Relaxed structures: TiO

The crystal structure of TiO was changed from C2/m to Pm-3m or P63/mmc. The composition was held, and the atoms and the lattice relaxed within each structure's symmetry.

TiO (Pm-3m), relaxed in PBEsol:
{"group": "Pm-3m", "cell": {"a": 4.033}, "sites": [["O", "3d", 0, 0, 0.5], ["Ti", "3c", 0, 0.5, 0.5]]}

TiO (P63/mmc), relaxed in PBEsol:
{"group": "P6_3/mmc", "cell": {"a": 2.819, "c": 5.457}, "sites": [["O", "2a", 0, 0, 0], ["Ti", "2c", "1/3", "2/3", 0.25]]}
